Relaxed structures: SrCuAs

In SrCuAs, every Cu atom was replaced by Li or Au. Each began in the structure of SrCuAs, and the atoms and the lattice relaxed within its symmetry.

SrCuAs (P63/mmc), relaxed in r2SCAN (VASP):
{"group": "P6_3/mmc", "cell": {"a": 4.251, "c": 8.577}, "sites": [["As", "2d", "1/3", "2/3", 0.75], ["Cu", "2c", "1/3", "2/3", 0.25], ["Sr", "2a", 0, 0, 0]]}

SrCuAs (P63/mmc), relaxed in PBEsol (Quantum ESPRESSO):
{"group": "P6_3/mmc", "cell": {"a": 4.211, "c": 8.459}, "sites": [["As", "2d", "1/3", "2/3", 0.75], ["Cu", "2c", "1/3", "2/3", 0.25], ["Sr", "2a", 0, 0, 0]]}

SrCuAs (P63/mmc), relaxed in vdW-DF-C09 (SIESTA):
{"group": "P6_3/mmc", "cell": {"a": 4.242, "c": 8.358}, "sites": [["As", "2d", "1/3", "2/3", 0.75], ["Cu", "2c", "1/3", "2/3", 0.25], ["Sr", "2a", 0, 0, 0]]}

SrLiAs (P63/mmc), relaxed in r2SCAN (VASP):
{"group": "P6_3/mmc", "cell": {"a": 4.48, "c": 8.187}, "sites": [["As", "2d", "1/3", "2/3", 0.75], ["Li", "2c", "1/3", "2/3", 0.25], ["Sr", "2a", 0, 0, 0]]}

SrLiAs (P63/mmc), relaxed in vdW-DF-C09 (SIESTA):
{"group": "P6_3/mmc", "cell": {"a": 4.487, "c": 7.979}, "sites": [["As", "2d", "1/3", "2/3", 0.75], ["Li", "2c", "1/3", "2/3", 0.25], ["Sr", "2a", 0, 0, 0]]}

SrAuAs (P63/mmc), relaxed in vdW-DF-C09 (SIESTA):
{"group": "P6_3/mmc", "cell": {"a": 4.498, "c": 8.244}, "sites": [["As", "2d", "1/3", "2/3", 0.75], ["Au", "2c", "1/3", "2/3", 0.25], ["Sr", "2a", 0, 0, 0]]}
